Relaxed structures: LaPdGe2Si

Films of LaPdGe2Si with (100) faces were cut to different thicknesses. Each has the bulk's composition, and bare surfaces. Indices refer to the conventional cell of the ordered crystal (I4mm). The in-plane lattice was held at the bulk's, and all atoms relaxed.

LaPdGe2Si (I4mm), relaxed in r2SCAN+D3(BJ)-ATM (our DFT code):
{"group": "I4mm", "cell": {"a": 4.462, "c": 9.714}, "sites": [["Ge", "4b", 0, 0.5, 0.2618], ["La", "2a", 0, 0, 0.0028], ["Pd", "2a", 0, 0, 0.6437], ["Si", "2a", 0, 0, 0.3994]]}

LaPdGe2Si (I4mm), relaxed in rev-vdW-DF2 (CP2K):
{"group": "I4mm", "cell": {"a": 4.521, "c": 9.867}, "sites": [["Ge", "4b", 0, 0.5, 0.261], ["La", "2a", 0, 0, 0.0021], ["Pd", "2a", 0, 0, 0.6432], ["Si", "2a", 0, 0, 0.4023]]}

The (100) surface of LaPdGe2Si (I4mm), 4.4 Å film, relaxed in r2SCAN (our DFT code):
10
Lattice="9.7518 0 0 0 4.4797 0 0 0 15.2178" pbc="T T F"
Ge 2.593 0 6.348
Ge 7.41 0 6.335
Pd 1.399 2.24 6.631
Si 8.704 2.24 6.6
La 4.952 2.24 6.673
La 0.076 0 8.545
Si 3.828 0 8.618
Pd 6.275 0 8.586
Ge 2.534 2.24 8.883
Ge 7.469 2.24 8.87

The (100) surface of LaPdGe2Si (I4mm), 4.4 Å film, relaxed in PBEsol (our DFT code):
10
Lattice="9.6908 0 0 0 4.4375 0 0 0 15.2178" pbc="T T F"
Ge 7.344 0 6.347
Ge 2.59 0 6.353
Pd 1.392 2.219 6.617
Si 8.654 2.219 6.59
La 4.921 2.219 6.709
La 0.076 0 8.508
Si 3.808 0 8.628
Pd 6.237 0 8.601
Ge 2.499 2.219 8.871
Ge 7.436 2.219 8.865

The (100) surface of LaPdGe2Si (I4mm), 4.4 Å film, relaxed in r2SCAN+D3(BJ)-ATM (our DFT code):
10
Lattice="9.7141 0 0 0 4.4616 0 0 0 15.2178" pbc="T T F"
Ge 2.584 0 6.345
Ge 7.379 0 6.336
Pd 1.394 2.231 6.627
Si 8.669 2.231 6.6
La 4.935 2.231 6.667
La 0.078 0 8.551
Si 3.812 0 8.617
Pd 6.251 0 8.591
Ge 2.522 2.231 8.882
Ge 7.441 2.231 8.873

The (100) surface of LaPdGe2Si (I4mm), 4.4 Å film, relaxed in rev-vdW-DF2 (CP2K):
10
Lattice="9.8668 0 0 0 4.5204 0 0 0 15.2178" pbc="T T F"
Ge 7.483 0 6.249
Ge 2.634 0 6.308
Pd 1.424 2.26 6.649
Si 8.822 2.26 6.563
La 4.992 2.26 6.724
La 0.058 0 8.494
Pd 6.357 0 8.569
Si 3.888 0 8.654
Ge 7.567 2.26 8.91
Ge 2.549 2.26 8.968

The (100) surface of LaPdGe2Si (I4mm), 6.7 Å film, relaxed in r2SCAN (our DFT code):
15
Lattice="9.7518 0 0 0 4.4797 0 0 0 17.4356" pbc="T T F"
Ge 7.393 0 6.349
Ge 2.547 0 6.481
Si 8.717 2.24 6.497
Pd 1.36 2.24 6.665
La 4.963 2.24 6.657
La 0.012 0 8.718
Si 3.934 0 8.718
Pd 6.331 0 8.718
Ge 2.622 2.24 8.718
Ge 7.44 2.24 8.718
Pd 1.36 2.24 10.771
La 4.963 2.24 10.779
Si 8.717 2.24 10.938
Ge 2.547 0 10.954
Ge 7.393 0 11.087

The (100) surface of LaPdGe2Si (I4mm), 6.7 Å film, relaxed in PBEsol (our DFT code):
15
Lattice="9.6908 0 0 0 4.4375 0 0 0 17.4356" pbc="T T F"
Ge 7.339 0 6.375
Ge 2.531 0 6.471
Si 8.681 2.219 6.504
Pd 1.36 2.219 6.65
La 4.919 2.219 6.691
La 0.007 0 8.718
Si 3.914 0 8.718
Pd 6.294 0 8.718
Ge 2.581 2.219 8.718
Ge 7.404 2.219 8.718
La 4.919 2.219 10.745
Pd 1.36 2.219 10.785
Si 8.681 2.219 10.932
Ge 2.531 0 10.965
Ge 7.339 0 11.061

The (100) surface of LaPdGe2Si (I4mm), 6.7 Å film, relaxed in r2SCAN+D3(BJ)-ATM (our DFT code):
15
Lattice="9.7141 0 0 0 4.4616 0 0 0 17.4356" pbc="T T F"
Ge 7.362 0 6.348
Ge 2.54 0 6.48
Si 8.682 2.231 6.5
Pd 1.354 2.231 6.664
La 4.944 2.231 6.656
La 0.013 0 8.718
Si 3.917 0 8.718
Pd 6.308 0 8.718
Ge 2.61 2.231 8.718
Ge 7.414 2.231 8.718
Pd 1.354 2.231 10.771
La 4.944 2.231 10.78
Si 8.682 2.231 10.936
Ge 2.54 0 10.956
Ge 7.362 0 11.088

The (100) surface of LaPdGe2Si (I4mm), 6.7 Å film, relaxed in rev-vdW-DF2 (CP2K):
15
Lattice="9.8668 0 0 0 4.5204 0 0 0 17.4356" pbc="T T F"
Ge 7.479 0 6.316
Ge 2.565 0 6.354
Si 8.857 2.26 6.447
Pd 1.385 2.26 6.604
La 5.001 2.26 6.674
La 0.017 0 8.718
Si 3.989 0 8.718
Pd 6.406 0 8.718
Ge 2.601 2.26 8.718
Ge 7.543 2.26 8.718
Pd 1.385 2.26 10.832
La 5.001 2.26 10.762
Si 8.857 2.26 10.988
Ge 2.565 0 11.082
Ge 7.479 0 11.12

The (100) surface of LaPdGe2Si (I4mm), 8.9 Å film, relaxed in r2SCAN (our DFT code):
20
Lattice="9.7518 0 0 0 4.4797 0 0 0 19.6534" pbc="T T F"
Ge 7.336 0 6.371
Ge 2.561 0 6.544
Pd 1.31 2.24 6.598
Si 8.637 2.24 6.579
La 5.041 2.24 6.698
Ge 2.591 2.24 8.64
La 0.01 0 8.683
Si 3.961 0 8.658
Pd 6.336 0 8.806
Ge 7.458 2.24 8.8
Pd 1.46 2.24 10.847
Ge 2.582 0 10.853
Ge 7.467 0 11.013
La 4.886 2.24 10.97
Si 8.837 2.24 10.995
La 0.165 0 12.956
Si 3.761 0 13.075
Pd 6.186 0 13.055
Ge 7.437 2.24 13.109
Ge 2.46 2.24 13.282

The (100) surface of LaPdGe2Si (I4mm), 8.9 Å film, relaxed in PBEsol (our DFT code):
20
Lattice="9.6908 0 0 0 4.4375 0 0 0 19.6534" pbc="T T F"
Ge 7.279 0 6.403
Ge 2.536 0 6.542
Pd 1.31 2.219 6.606
Si 8.603 2.219 6.59
La 4.995 2.219 6.736
La 0.007 0 8.702
Si 3.943 0 8.661
Ge 2.57 2.219 8.653
Pd 6.297 0 8.811
Ge 7.416 2.219 8.804
Ge 2.571 0 10.849
Pd 1.452 2.219 10.842
Ge 7.415 0 11.001
La 4.852 2.219 10.952
Si 8.789 2.219 10.993
La 0.15 0 12.917
Pd 6.156 0 13.048
Si 3.758 0 13.064
Ge 7.382 2.219 13.112
Ge 2.434 2.219 13.25

The (100) surface of LaPdGe2Si (I4mm), 8.9 Å film, relaxed in r2SCAN+D3(BJ)-ATM (our DFT code):
20
Lattice="9.7141 0 0 0 4.4616 0 0 0 19.6534" pbc="T T F"
Ge 7.306 0 6.377
Ge 2.552 0 6.547
Pd 1.306 2.231 6.6
Si 8.603 2.231 6.586
La 5.021 2.231 6.7
Ge 2.581 2.231 8.643
La 0.012 0 8.689
Si 3.944 0 8.661
Pd 6.31 0 8.809
Ge 7.431 2.231 8.804
Ge 2.574 0 10.849
Pd 1.453 2.231 10.844
Ge 7.438 0 11.01
La 4.87 2.231 10.965
Si 8.801 2.231 10.993
La 0.164 0 12.953
Si 3.746 0 13.068
Pd 6.163 0 13.053
Ge 7.409 2.231 13.106
Ge 2.449 2.231 13.276

The (100) surface of LaPdGe2Si (I4mm), 8.9 Å film, relaxed in rev-vdW-DF2 (CP2K):
20
Lattice="9.8668 0 0 0 4.5204 0 0 0 19.6534" pbc="T T F"
Ge 7.419 0 6.3
Ge 2.584 0 6.419
Si 8.788 2.26 6.526
Pd 1.343 2.26 6.554
La 5.067 2.26 6.705
Si 4.012 0 8.636
La 0.016 0 8.678
Ge 2.598 2.26 8.655
Pd 6.399 0 8.774
Ge 7.549 2.26 8.765
Ge 2.616 0 10.889
Pd 1.466 2.26 10.879
Ge 7.531 0 10.999
La 4.949 2.26 10.976
Si 8.946 2.26 11.018
La 0.133 0 12.948
Si 3.855 0 13.128
Pd 6.276 0 13.099
Ge 7.517 2.26 13.234
Ge 2.485 2.26 13.353

The (100) surface of LaPdGe2Si (I4mm), 11.1 Å film, relaxed in r2SCAN (our DFT code):
25
Lattice="9.7518 0 0 0 4.4797 0 0 0 21.8713" pbc="T T F"
Ge 7.376 0 6.303
Ge 2.522 0 6.531
Si 8.716 2.24 6.461
Pd 1.355 2.24 6.653
La 4.962 2.24 6.689
Si 3.928 0 8.693
Pd 6.309 0 8.694
La 9.736 0 8.703
Ge 2.592 2.24 8.738
Ge 7.448 2.24 8.678
Ge 2.566 0 10.936
Ge 7.438 0 10.936
Pd 1.408 2.24 10.936
La 4.993 2.24 10.936
Si 8.752 2.24 10.936
Ge 2.592 2.24 13.133
Si 3.928 0 13.178
Pd 6.309 0 13.177
La 9.736 0 13.168
Ge 7.448 2.24 13.194
Pd 1.355 2.24 15.218
La 4.962 2.24 15.182
Ge 2.522 0 15.341
Si 8.716 2.24 15.411
Ge 7.376 0 15.569

The (100) surface of LaPdGe2Si (I4mm), 11.1 Å film, relaxed in PBEsol (our DFT code):
25
Lattice="9.6908 0 0 0 4.4375 0 0 0 21.8713" pbc="T T F"
Ge 7.319 0 6.352
Ge 2.503 0 6.53
Si 8.676 2.219 6.487
Pd 1.351 2.219 6.665
La 4.914 2.219 6.74
Si 3.91 0 8.704
Pd 6.272 0 8.719
La 9.676 0 8.732
Ge 7.404 2.219 8.696
Ge 2.565 2.219 8.752
Ge 2.558 0 10.936
Ge 7.391 0 10.936
Pd 1.404 2.219 10.936
La 4.949 2.219 10.936
Si 8.714 2.219 10.936
La 9.676 0 13.139
Ge 2.565 2.219 13.12
Si 3.91 0 13.167
Pd 6.272 0 13.153
Ge 7.404 2.219 13.175
La 4.914 2.219 15.131
Pd 1.351 2.219 15.206
Ge 2.503 0 15.341
Si 8.676 2.219 15.384
Ge 7.319 0 15.52

The (100) surface of LaPdGe2Si (I4mm), 11.1 Å film, relaxed in r2SCAN+D3(BJ)-ATM (our DFT code):
25
Lattice="9.7141 0 0 0 4.4616 0 0 0 21.8713" pbc="T T F"
Ge 7.345 0 6.311
Ge 2.515 0 6.535
Si 8.68 2.231 6.468
Pd 1.349 2.231 6.659
La 4.945 2.231 6.695
Si 3.91 0 8.701
Pd 6.284 0 8.701
La 9.702 0 8.713
Ge 2.581 2.231 8.744
Ge 7.423 2.231 8.686
Ge 2.558 0 10.936
Ge 7.408 0 10.936
Pd 1.399 2.231 10.936
La 4.975 2.231 10.936
Si 8.716 2.231 10.936
Ge 2.581 2.231 13.127
Si 3.91 0 13.171
Pd 6.284 0 13.17
La 9.702 0 13.159
Ge 7.423 2.231 13.185
Pd 1.349 2.231 15.212
La 4.945 2.231 15.177
Ge 2.515 0 15.336
Si 8.68 2.231 15.403
Ge 7.345 0 15.56

The (100) surface of LaPdGe2Si (I4mm), 11.1 Å film, relaxed in rev-vdW-DF2 (CP2K):
25
Lattice="9.8668 0 0 0 4.5204 0 0 0 21.8713" pbc="T T F"
Ge 7.463 0 6.225
Ge 2.541 0 6.353
Si 8.868 2.26 6.385
Pd 1.388 2.26 6.589
La 4.98 2.26 6.682
Ge 7.54 2.26 8.63
Si 3.983 0 8.652
Pd 6.38 0 8.666
La 9.861 0 8.684
Ge 2.598 2.26 8.725
Ge 2.596 0 10.936
Ge 7.509 0 10.936
Pd 1.405 2.26 10.936
La 5.052 2.26 10.936
Si 8.871 2.26 10.936
Ge 2.598 2.26 13.146
Si 3.983 0 13.22
Pd 6.38 0 13.206
La 9.861 0 13.188
Ge 7.54 2.26 13.241
La 4.98 2.26 15.189
Pd 1.388 2.26 15.282
Ge 2.541 0 15.518
Si 8.868 2.26 15.486
Ge 7.463 0 15.646
